Relaxed structures: HfO2

A uniaxial stress strained HfO2 along [110]. Positive strain is tensile. The atoms and the rest of the lattice relaxed, so that the only stress is the imposed one.

HfO2 (P42/mnm), +1% uniaxial strain along [110], relaxed in PBEsol (VASP):
{"group": "Cmmm", "cell": {"a": 6.808, "b": 6.871, "c": 3.188}, "sites": [["Hf", "2b", 0, 0.5, 0], ["Hf", "2d", 0, 0, 0.5], ["O", "4h", 0.1949, 0.5, 0.5], ["O", "4i", 0, 0.1952, 0]]}

HfO2 (P42/mnm), +2% uniaxial strain along [110], relaxed in PBEsol (VASP):
{"group": "Cmmm", "cell": {"a": 6.812, "b": 6.939, "c": 3.178}, "sites": [["Hf", "2b", 0, 0.5, 0], ["Hf", "2d", 0, 0, 0.5], ["O", "4h", 0.1949, 0.5, 0.5], ["O", "4i", 0, 0.1954, 0]]}

HfO2 (P42/mnm), +3% uniaxial strain along [110], relaxed in PBEsol (VASP):
{"group": "Cmmm", "cell": {"a": 6.815, "b": 7.007, "c": 3.169}, "sites": [["Hf", "2b", 0, 0.5, 0], ["Hf", "2d", 0, 0, 0.5], ["O", "4h", 0.1949, 0.5, 0.5], ["O", "4i", 0, 0.1954, 0]]}

HfO2 (P42/mnm), +3% uniaxial strain along [110], other dimensions held, relaxed in PBEsol (VASP):
{"group": "Cmmm", "cell": {"a": 6.803, "b": 7.007, "c": 3.198}, "sites": [["Hf", "2b", 0, 0.5, 0], ["Hf", "2d", 0, 0, 0.5], ["O", "4h", 0.1943, 0.5, 0.5], ["O", "4i", 0, 0.1949, 0]]}
